Relaxed structures: Cs2CuBrCl6

In Cs2CuBrCl6, one Br atom in 4 was replaced by Se or I. All runs used one cell of 40 atoms, in which the atoms and the lattice relaxed.

Cs2CuBrCl6 (I4/mmm), relaxed in r2SCAN (VASP):
{"group": "I4/mmm", "cell": {"a": 7.614, "c": 10.65}, "sites": [["Br", "2b", 0, 0, 0.5], ["Cl", "4e", 0, 0, 0.2756], ["Cl", "8h", 0.2029, 0.2029, 0], ["Cs", "4d", 0, 0.5, 0.25], ["Cu", "2a", 0, 0, 0]]}

Cs2CuBrCl6 (I4/mmm), relaxed in PBEsol (VASP):
{"group": "I4/mmm", "cell": {"a": 7.488, "c": 10.497}, "sites": [["Br", "2b", 0, 0, 0.5], ["Cl", "4e", 0, 0, 0.2734], ["Cl", "8h", 0.2056, 0.2056, 0], ["Cs", "4d", 0, 0.5, 0.25], ["Cu", "2a", 0, 0, 0]]}

Se substituting for Br in Cs2CuBrCl6 (I4/mmm), 1 in 4, relaxed in r2SCAN (VASP):
{"group": "I-4m2", "cell": {"a": 10.835, "c": 20.303}, "sites": [["Br", "2a", 0, 0, 0], ["Br", "2b", 0, 0, 0.5], ["Br", "2c", 0, 0.5, 0.25], ["Cl", "4e", 0, 0, 0.1293], ["Cl", "4e", 0, 0, 0.371], ["Cl", "4f", 0, 0.5, 0.1332], ["Cl", "4f", 0, 0.5, 0.6333], ["Cl", "8i", 0, 0.198, 0.2502], ["Cl", "8i", 0, 0.2749, 0.75], ["Cl", "8i", 0, 0.2969, 0.9994], ["Cl", "8i", 0, 0.2969, 0.5007], ["Cs", "16j", 0.2454, 0.2546, 0.1243], ["Cu", "4e", 0, 0, 0.25], ["Cu", "4f", 0, 0.5, 0.0001], ["Se", "2d", 0, 0.5, 0.75]]}

Se substituting for Br in Cs2CuBrCl6 (I4/mmm), 1 in 4, relaxed in PBEsol (VASP):
{"group": "I-4m2", "cell": {"a": 10.656, "c": 20.053}, "sites": [["Br", "2a", 0, 0, 0], ["Br", "2b", 0, 0, 0.5], ["Br", "2c", 0, 0.5, 0.25], ["Cl", "4e", 0, 0, 0.1286], ["Cl", "4e", 0, 0, 0.3714], ["Cl", "4f", 0, 0.5, 0.1321], ["Cl", "4f", 0, 0.5, 0.6321], ["Cl", "8i", 0, 0.2004, 0.25], ["Cl", "8i", 0, 0.272, 0.75], ["Cl", "8i", 0, 0.2941, 0.5006], ["Cl", "8i", 0, 0.2941, 0.9994], ["Cs", "16j", 0.2458, 0.2542, 0.1242], ["Cu", "4e", 0, 0, 0.25], ["Cu", "4f", 0, 0.5, 0.0001], ["Se", "2d", 0, 0.5, 0.75]]}

I substituting for Br in Cs2CuBrCl6 (I4/mmm), 1 in 4, relaxed in r2SCAN (VASP):
{"group": "I4/mmm", "cell": {"a": 10.821, "c": 21.411}, "sites": [["Br", "2b", 0, 0, 0.5], ["Br", "4d", 0, 0.5, 0.25], ["Cl", "4e", 0, 0, 0.1175], ["Cl", "4e", 0, 0, 0.3883], ["Cl", "8g", 0, 0.5, 0.1382], ["Cl", "8i", 0, 0.2976, 0], ["Cl", "8j", 0, 0.2978, 0.5], ["Cl", "16n", 0, 0.2022, 0.2521], ["Cs", "16m", 0.2474, 0.2474, 0.3748], ["Cu", "4c", 0, 0.5, 0], ["Cu", "4e", 0, 0, 0.2526], ["I", "2a", 0, 0, 0]]}

I substituting for Br in Cs2CuBrCl6 (I4/mmm), 1 in 4, relaxed in PBEsol (VASP):
{"group": "I4/mmm", "cell": {"a": 10.645, "c": 21.11}, "sites": [["Br", "2b", 0, 0, 0.5], ["Br", "4d", 0, 0.5, 0.25], ["Cl", "4e", 0, 0, 0.1187], ["Cl", "4e", 0, 0, 0.3873], ["Cl", "8g", 0, 0.5, 0.1371], ["Cl", "8i", 0, 0.2948, 0], ["Cl", "8j", 0, 0.2953, 0.5], ["Cl", "16n", 0, 0.2049, 0.2523], ["Cs", "16m", 0.2471, 0.2471, 0.3748], ["Cu", "4c", 0, 0.5, 0], ["Cu", "4e", 0, 0, 0.2528], ["I", "2a", 0, 0, 0]]}
